Computed properties of Ba2AgZn3Sb4 (P-4m2)

The starting structure is a calculated one from the Alexandria database (agm004530070).

Method
The geometry is from PBEsol (our DFT code, 420 eV cutoff) under symmetry constraints. Values from the machine-learned potential PET-OMat-S, r2SCAN (our DFT code) and the hybrid HSE06 (our DFT code) follow a separate relaxation.

Computing times, on virtual CPUs of a shared AMD EPYC server
Method | k-points | One run
PBEsol (our DFT code) | 6×6×3 | 78 s on 1 CPU
MS-B86bl (VASP) | 6×6×3 | not given
r2SCAN (our DFT code) | 6×6×3 | 52 s on 1 CPU
HSE06 (our DFT code) | 6×6×3 | 93 s on 6 CPUs
HSE12s (our DFT code) | 6×6×3 | 1.7 min on 6 CPUs
PET-OMat-S | n/a | under 1 s on 1 CPU
One run is the wall time to compute the 10-atom cell from scratch, at fixed geometry with those k-points, plus any analysis of its bands, orbitals and charges, which differs between methods.

HSE06 tends to make a metal's bands too wide and its moments too large, so a GGA is often nearer to measurement. The density of states is a broadened average over interpolated bands, and can be 20% or more from the value at the Fermi level itself.

Structure
The crystal is tetragonal (P-4m2). Its primitive cell in fractional coordinates:
a, b, c = 4.972, 4.972, 10.369 Å; α, β, γ = 90°, 90°, 90°
Zn 0.5 0.5 0
Zn 0.5 0 0.6163
Zn 0 0.5 0.3837
Ag 0 0 0
Sb 0.5 0.5 0.5
Sb 0 0 0.5
Sb 0.5 0 0.8704
Sb 0 0.5 0.1296
Ba 0.5 0 0.2438
Ba 0 0.5 0.7562

Properties
Formation energy (eV/atom): PBEsol gives −0.499, PET-OMat-S gives −0.484, r2SCAN gives −0.573, HSE06 gives −0.575
Bulk modulus (GPa): PBEsol gives 54, PET-OMat-S gives 46, r2SCAN gives 51, HSE06 gives 49
Density of states within 0.4 eV of E_F (states/eV per atom): PBEsol gives 0.28, r2SCAN gives 0.26, HSE06 gives 0.24
Shear modulus (GPa): PBEsol gives 24, PET-OMat-S gives 17, r2SCAN gives 20, HSE06 gives 18

With 9×9×4 k-points in place of 6×6×3, PBEsol gives a density of states within 0.4 eV of E_F of 0.25 states/eV per atom.

Stability
At 0 K, PBEsol finds no imaginary vibration at the zone centre.